Crystal record: Cr4Nb2Ge5 (Ibam)

The starting structure is that of Cr4Nb2Si5 (Ibam), with Si replaced by Ge.

Method
VASP relaxed the atoms and the lattice in PBE, with PBE PAW potentials (Cr_pv, Ge_d, Nb_pv), a 520 eV cutoff, Gaussian smearing of 0.1 eV and 5×5×5 k-points along the computed cell's own vectors. The spins are collinear and spin–orbit coupling is left out, so no moment has an orbital part. An atom's moment is the part within a sphere round it, so the atoms' moments needn't add up to the cell's. In a test, such moments on V to Ni lay typically 0.2 to 0.4 μB from measured ordered moments. In a test, a search of spin orders like the one below ended with antiparallel spins for three in four known antiferromagnets, and with parallel ones for seven in eight ferromagnets.

Computing times, on virtual CPUs of a shared Intel Xeon server
Method | k-points | Work | Runs | Total CPU time
PBE (VASP) | 5×5×5 | 1 cell of 22 atoms, relaxed | 6 | 19 h
A total includes any relaxation, mostly from another method's geometry, and further runs for band edges, spin states, other properties or references, whose cells and meshes can differ.

The PBE formation energy is against the pure elements, each relaxed by the same method, and has no fitted corrections. In a test on known compounds, such values lay typically 0.05 eV per atom from measured enthalpies, and over 0.18 in one case of ten. It doesn't show whether the crystal is stable against other compounds.

Results
Property | Method and value
Net spin moment of the 22-atom cell | PBE gives 0.00 μB
Formation energy | PBE gives −0.156 eV/atom
Volume | PBE gives 14.44 Å³ per atom

In PBE the state given has antiparallel spins that cancel, and no gap or one of under 0.1 eV. Its spins started with sizes of 3 μB on Cr. The crystal was first relaxed from a start with parallel spins, and two other patterns of signs were then tried at that geometry. The lower lay 2 meV per atom of Cr below the first state, so it was relaxed in its turn and is the one given. The first had parallel spins, with a net moment of 8.52 μB for this cell. So small a difference leaves the true order open. The relaxation kept the symmetry of the atoms and their starting spins. Any distortions of under 0.02 Å were then averaged out.

Structure
The crystal is orthorhombic (Ibam). Its 22-atom cell in extended XYZ format, in Å:
22
Lattice="0 0 5.0377 7.7443 0 0 -3.8721 8.1417 2.5188" pbc="T T T"
Cr 3.872 3.168 1.259
Cr 0 4.974 3.778
Cr 1.885 7.125 5.038
Cr 1.987 1.017 2.519
Cr 5.757 1.017 5.038
Cr -1.885 7.125 2.519
Cr 0 4.974 6.297
Cr 3.872 3.168 3.778
Ge 0 0 3.778
Ge 0 0 1.259
Ge 3.208 1.112 5.038
Ge 0.664 7.03 2.519
Ge 2.266 4.7 5.038
Ge 1.606 3.442 2.519
Ge -1.606 3.442 5.038
Ge 5.478 4.7 2.519
Ge 4.537 1.112 2.519
Ge -0.664 7.03 5.038
Nb 0.876 2.325 5.038
Nb 2.996 5.817 2.519
Nb 4.748 5.817 5.038
Nb -0.876 2.325 2.519

Spin moments in μB, in the same order of atoms:
PBE: −0.46 0.46 1.91 −1.91 −1.91 1.91 0.46 −0.46 0.00 0.00 0.02 −0.02 −0.01 0.01 0.01 −0.01 0.02 −0.02 −0.01 0.01 0.01 −0.01